Crystal record: Pt2Pd2AlZn3 (Fmm2)

This crystal was built from PtPdZn2 (Pmmm; itself made from PtZn by substitution) by replacing 25% of the Zn by Al in an ordered pattern.

Method
PBEsol: plane-wave DFT (VASP), gave the structure
SevenNet-0: machine-learned potential, relaxed for itself

Computing times, on virtual CPUs of a shared server
Method | k-points | One run
PBEsol (VASP) | 9×9×9 | 3.2 min on 4 CPUs
SevenNet-0 | n/a | under 1 s on 1 CPU
One run is the wall time to compute the 8-atom cell from scratch, at fixed geometry with those k-points, plus any analysis of its bands, orbitals and charges, which differs between methods.

The density of states is a broadened average over interpolated bands, and can be 20% or more from the value at the Fermi level itself.

Structure
The crystal is orthorhombic (Fmm2). Its primitive cell in POSCAR format:
Pt2Pd2AlZn3
1.0
-2.8319 3.4642 0
-2.8319 -3.4642 0
2.8319 0 5.6732
Al Zn Pd Pt
1 3 2 2
Direct
0.1231 0.6231 0.2462
0.626 0.126 0.252
0.3761 0.8761 0.7522
0.8724 0.3724 0.7449
0.2497 0.2497 0.4993
0.7497 0.7497 0.4993
0.0015 0.0015 0.003
0.5015 0.5015 0.003

Stability
At 0 K, SevenNet-0 finds it unstable, with imaginary vibration in a supercell of 64 atoms (down to 27i cm⁻¹). Its PBEsol energy of mixing from PtPdZn2 and PtPdAl2 in the Pmmm structure is −22 meV/atom.

Properties
Property | PBEsol | SevenNet-0
Formation energy (eV/atom) | −0.680 | −0.674
Volume per atom (Å³) | 13.91 | 14.68
Bulk modulus (GPa) | n/a | 134
Density of states within 0.4 eV of E_F (states/eV per atom) | 0.24 | n/a

It has no band gap in PBEsol.